Relaxed structures: Nb6Mo5Co

Films of Nb6Mo5Co with (001) faces were cut to different thicknesses. Each has the bulk's composition, and bare surfaces. Indices refer to the conventional cell of the ordered crystal (Immm). On the cubic axes of the simpler crystal in which Co and Mo aren't told apart, (001) is of the type {110}. The in-plane lattice was held at the bulk's, and all atoms relaxed.

The (001) surface of Nb6Mo5Co (Immm), 6.7 Å film, spin-polarized, relaxed in r2SCAN:
12
Lattice="6.3792 0 0 0 4.5119 0 0 0 17.4943" pbc="T T F"
Nb 1.601 0 6.542
Nb 4.779 0 6.542
Mo 3.19 2.256 6.513
Mo 0 2.256 6.557
Co 0 0 8.747
Mo 3.19 0 8.747
Nb 1.568 2.256 8.747
Nb 4.811 2.256 8.747
Mo 0 2.256 10.937
Nb 1.601 0 10.952
Nb 4.779 0 10.952
Mo 3.19 2.256 10.981

The (001) surface of Nb6Mo5Co (Immm), 6.7 Å film, spin-polarized, relaxed in PBEsol:
12
Lattice="6.3299 0 0 0 4.4795 0 0 0 17.4943" pbc="T T F"
Mo 3.165 2.24 6.541
Nb 1.583 0 6.575
Nb 4.747 0 6.575
Mo 0 2.24 6.591
Co 0 0 8.747
Mo 3.165 0 8.747
Nb 1.554 2.24 8.747
Nb 4.776 2.24 8.747
Nb 1.583 0 10.92
Nb 4.747 0 10.92
Mo 0 2.24 10.904
Mo 3.165 2.24 10.954

The (001) surface of Nb6Mo5Co (Immm), 13.5 Å film, relaxed in r2SCAN:
24
Lattice="6.3792 0 0 0 4.5119 0 0 0 24.2285" pbc="T T F"
Nb 1.591 0 6.548
Nb 4.788 0 6.548
Mo 3.19 2.256 6.51
Mo 0 2.256 6.594
Co 0 0 8.694
Mo 3.19 0 8.714
Nb 1.586 2.256 8.721
Nb 4.793 2.256 8.721
Mo 0 2.256 10.943
Nb 1.596 0 10.985
Nb 4.784 0 10.985
Mo 3.19 2.256 10.984
Mo 0 0 13.244
Nb 1.594 2.256 13.244
Nb 4.785 2.256 13.244
Mo 3.19 0 13.285
Nb 1.603 0 15.507
Nb 4.776 0 15.507
Mo 0 2.256 15.514
Co 3.19 2.256 15.535
Mo 3.19 0 17.634
Mo 0 0 17.719
Nb 1.598 2.256 17.68
Nb 4.781 2.256 17.68

The (001) surface of Nb6Mo5Co (Immm), 13.5 Å film, relaxed in PBEsol:
24
Lattice="6.3299 0 0 0 4.4795 0 0 0 24.2285" pbc="T T F"
Nb 1.579 0 6.589
Nb 4.751 0 6.589
Mo 0 2.24 6.637
Mo 3.165 2.24 6.557
Co 0 0 8.73
Mo 3.165 0 8.744
Nb 1.572 2.24 8.748
Nb 4.758 2.24 8.748
Nb 1.582 0 10.991
Nb 4.748 0 10.991
Mo 0 2.24 10.959
Mo 3.165 2.24 10.993
Mo 0 0 13.235
Nb 1.583 2.24 13.238
Nb 4.747 2.24 13.238
Mo 3.165 0 13.269
Nb 1.593 0 15.48
Nb 4.736 0 15.48
Mo 0 2.24 15.484
Co 3.165 2.24 15.498
Mo 3.165 0 17.592
Nb 1.586 2.24 17.639
Nb 4.744 2.24 17.639
Mo 0 0 17.672

The (001) surface of Nb6Mo5Co (Immm), 20.2 Å film, relaxed in r2SCAN:
36
Lattice="6.3792 0 0 0 4.5119 0 0 0 30.9626" pbc="T T F"
Nb 1.59 0 6.518
Nb 4.789 0 6.518
Mo 3.19 2.256 6.47
Mo 0 2.256 6.565
Co 0 0 8.668
Mo 3.19 0 8.684
Nb 1.587 2.256 8.698
Nb 4.792 2.256 8.698
Mo 0 2.256 10.913
Nb 1.595 0 10.958
Nb 4.784 0 10.958
Mo 3.19 2.256 10.952
Mo 0 0 13.214
Nb 1.596 2.256 13.229
Nb 4.784 2.256 13.229
Mo 3.19 0 13.264
Nb 1.598 0 15.481
Nb 4.781 0 15.481
Mo 0 2.256 15.481
Co 3.19 2.256 15.481
Mo 0 0 17.749
Mo 3.19 0 17.699
Nb 1.596 2.256 17.734
Nb 4.784 2.256 17.734
Nb 1.595 0 20.005
Nb 4.784 0 20.005
Mo 0 2.256 20.05
Mo 3.19 2.256 20.011
Co 0 0 22.294
Mo 3.19 0 22.279
Nb 1.587 2.256 22.264
Nb 4.792 2.256 22.264
Nb 1.59 0 24.445
Nb 4.789 0 24.445
Mo 0 2.256 24.398
Mo 3.19 2.256 24.492

The (001) surface of Nb6Mo5Co (Immm), 20.2 Å film, relaxed in PBEsol:
36
Lattice="6.3299 0 0 0 4.4795 0 0 0 30.9626" pbc="T T F"
Mo 3.165 2.24 6.546
Nb 1.578 0 6.589
Nb 4.752 0 6.589
Mo 0 2.24 6.638
Co 0 0 8.729
Mo 3.165 0 8.742
Nb 1.573 2.24 8.753
Nb 4.757 2.24 8.753
Nb 1.582 0 10.99
Nb 4.748 0 10.99
Mo 0 2.24 10.956
Mo 3.165 2.24 10.988
Mo 0 0 13.233
Nb 1.584 2.24 13.248
Nb 4.746 2.24 13.248
Mo 3.165 0 13.278
Nb 1.587 0 15.481
Nb 4.742 0 15.481
Mo 0 2.24 15.481
Co 3.165 2.24 15.481
Mo 0 0 17.73
Mo 3.165 0 17.684
Nb 1.584 2.24 17.715
Nb 4.746 2.24 17.715
Nb 1.582 0 19.972
Nb 4.748 0 19.972
Mo 0 2.24 20.006
Mo 3.165 2.24 19.975
Co 0 0 22.233
Mo 3.165 0 22.221
Nb 1.573 2.24 22.21
Nb 4.757 2.24 22.21
Mo 0 2.24 24.325
Nb 1.578 0 24.374
Nb 4.752 0 24.374
Mo 3.165 2.24 24.416
